Relaxed structures: Si2N2O

In Si2N2O, a fraction x of the N atoms was replaced by As. Every composition used one cell of 10 atoms with 4 of these sites, and the atoms and the lattice relaxed.

Si2N2O (Cmc21), relaxed in HSE06 (VASP):
{"group": "Cmc2_1", "cell": {"a": 8.887, "b": 5.505, "c": 4.856}, "sites": [["N", "8b", 0.2201, 0.1233, 0.8437], ["O", "4a", 0, 0.2061, 0.4519], ["Si", "8b", 0.1773, 0.15, 0.4998]]}

Si2N2O (Cmc21), relaxed in LAK (VASP):
{"group": "Cmc2_1", "cell": {"a": 8.877, "b": 5.506, "c": 4.867}, "sites": [["N", "8b", 0.2193, 0.1235, 0.8439], ["O", "4a", 0, 0.2085, 0.4509], ["Si", "8b", 0.1773, 0.1504, 0.5001]]}

Si4AsN3O2 (P1), relaxed in PBEsol (VASP):
10
Lattice="4.4478 -2.649 -0.1345 4.7062 3.0647 -0.1649 -0.1636 -0.0268 5.1757" pbc="T T T"
Si 7.612 1.157 -0.243
Si 1.637 0.964 0.202
O 4.453 -1.592 0.369
N 7.108 -0.323 0.585
N 2.015 -0.664 0.759
Si 7.611 -0.452 2.272
Si 1.538 -0.939 2.437
O 4.68 1.584 2.48
As 5.723 -1.454 3.017
N 7.313 1.062 3.168

Si4AsN3O2 (P1), relaxed in r2SCAN (VASP):
10
Lattice="4.43 -2.645 -0.1416 4.6954 3.0734 -0.1697 -0.1699 -0.0245 5.181" pbc="T T T"
Si 7.581 1.167 -0.251
Si 1.627 0.967 0.205
O 4.432 -1.6 0.347
N 7.07 -0.309 0.582
N 2.007 -0.659 0.761
Si 7.58 -0.429 2.261
Si 1.531 -0.939 2.433
O 4.664 1.623 2.461
As 5.747 -1.472 3.03
N 7.271 1.068 3.167

Si4AsN3O2 (P1), relaxed in LDA (Quantum ESPRESSO):
10
Lattice="4.4075 -2.623 -0.135 4.6695 3.0445 -0.1648 -0.1637 -0.0263 5.1414" pbc="T T T"
Si 7.552 1.155 -0.242
Si 1.625 0.96 0.196
O 4.416 -1.574 0.37
N 7.049 -0.314 0.58
N 1.998 -0.654 0.754
Si 7.545 -0.445 2.256
Si 1.523 -0.928 2.42
O 4.644 1.57 2.459
As 5.66 -1.43 2.993
N 7.254 1.06 3.147

Si2AsNO (P21), relaxed in PBEsol (VASP):
{"group": "P2_1", "cell": {"a": 5.196, "b": 5.341, "c": 6.127, "beta": 114.45}, "sites": [["As", "2a", 0.3163, 0.8884, 0.3656], ["N", "2a", 0.3934, 0.349, 0.048], ["O", "2a", 0.0552, 0.9187, 0.8206], ["Si", "2a", 0.2875, 0.4644, 0.2704], ["Si", "2a", 0.3647, 0.0183, 0.0239]]}

Si2AsNO (P21), relaxed in r2SCAN (VASP):
{"group": "P2_1", "cell": {"a": 5.171, "b": 5.376, "c": 6.14, "beta": 114.35}, "sites": [["As", "2a", 0.3246, 0.8834, 0.3642], ["N", "2a", 0.3976, 0.3471, 0.0519], ["O", "2a", 0.0536, 0.9241, 0.8243], ["Si", "2a", 0.2892, 0.4654, 0.2703], ["Si", "2a", 0.3652, 0.019, 0.0234]]}

Si2AsNO (P21), relaxed in LDA (Quantum ESPRESSO):
{"group": "P2_1", "cell": {"a": 5.143, "b": 5.301, "c": 6.062, "beta": 114.24}, "sites": [["As", "2a", 0.3128, 0.889, 0.3661], ["N", "2a", 0.3924, 0.3492, 0.0477], ["O", "2a", 0.0558, 0.918, 0.8193], ["Si", "2a", 0.2871, 0.4643, 0.2718], ["Si", "2a", 0.3639, 0.0184, 0.0237]]}

Si2AsNO (P21), relaxed in LAK (VASP):
{"group": "P2_1", "cell": {"a": 5.164, "b": 5.419, "c": 6.177, "beta": 114.19}, "sites": [["As", "2a", 0.3259, 0.8813, 0.3645], ["N", "2a", 0.4002, 0.3455, 0.0542], ["O", "2a", 0.0535, 0.9272, 0.8273], ["Si", "2a", 0.2894, 0.4658, 0.2694], ["Si", "2a", 0.3661, 0.0191, 0.0242]]}

Si4As3NO2 (P1), relaxed in PBEsol (VASP):
10
Lattice="4.7553 -2.7916 -0.147 5.1608 3.4371 -0.1179 -0.1446 0.0243 5.7952" pbc="T T T"
Si 6.227 -1.55 -0.08
O 4.608 -1.139 0.011
As 6.548 2.401 0.572
As 3.609 2.082 0.674
Si 8.402 -0.253 2.874
Si 6.797 2.441 2.915
As 6.478 -1.509 3.382
O 5.213 2.166 3.437
N 7.923 1.294 3.62
Si 8.243 1.48 5.357

Si4As3NO2 (P1), relaxed in r2SCAN (VASP):
10
Lattice="4.7454 -2.8138 -0.1669 5.1478 3.461 -0.1408 -0.1682 0.0232 5.8364" pbc="T T T"
Si 6.227 -1.587 -0.13
O 4.617 -1.203 -0.042
As 6.583 2.442 0.566
As 3.541 2.142 0.698
Si 8.352 -0.243 2.864
Si 6.765 2.454 2.907
As 6.481 -1.554 3.401
O 5.178 2.218 3.405
N 7.858 1.288 3.628
Si 8.195 1.484 5.359

Si4As3NO2 (P1), relaxed in LDA (Quantum ESPRESSO):
10
Lattice="4.7159 -2.7494 -0.1436 5.1285 3.4028 -0.1142 -0.1408 0.0242 5.7463" pbc="T T T"
Si 6.175 -1.504 -0.073
O 4.566 -1.106 0.014
As 6.5 2.381 0.569
As 3.601 2.047 0.665
Si 8.345 -0.247 2.852
Si 6.748 2.42 2.893
As 6.417 -1.468 3.353
O 5.182 2.137 3.417
N 7.874 1.29 3.593
Si 8.192 1.475 5.317

Si2As2O (Cmc21), relaxed in HSE06 (VASP):
{"group": "Cmc2_1", "cell": {"a": 10.365, "b": 6.475, "c": 6.086}, "sites": [["As", "8b", 0.1584, 0.1871, 0.874], ["O", "4a", 0, 0.2361, 0.4201], ["Si", "8b", 0.1482, 0.1622, 0.4854]]}

Si2As2O (Cmc21), relaxed in r2SCAN (VASP):
{"group": "Cmc2_1", "cell": {"a": 10.401, "b": 6.43, "c": 6.088}, "sites": [["As", "8b", 0.1577, 0.1904, 0.8745], ["O", "4a", 0, 0.238, 0.4188], ["Si", "8b", 0.1477, 0.1624, 0.4856]]}

Si2As2O (Cmc21), relaxed in LDA (Quantum ESPRESSO):
{"group": "Cmc2_1", "cell": {"a": 10.338, "b": 6.18, "c": 5.947}, "sites": [["As", "8b", 0.1508, 0.203, 0.8812], ["O", "4a", 0, 0.253, 0.4085], ["Si", "8b", 0.1458, 0.1667, 0.484]]}

Si2As2O (Cmc21), relaxed in LAK (VASP):
{"group": "Cmc2_1", "cell": {"a": 10.458, "b": 6.559, "c": 6.186}, "sites": [["As", "8b", 0.1608, 0.1855, 0.8713], ["O", "4a", 0, 0.2302, 0.4243], ["Si", "8b", 0.1483, 0.1609, 0.486]]}
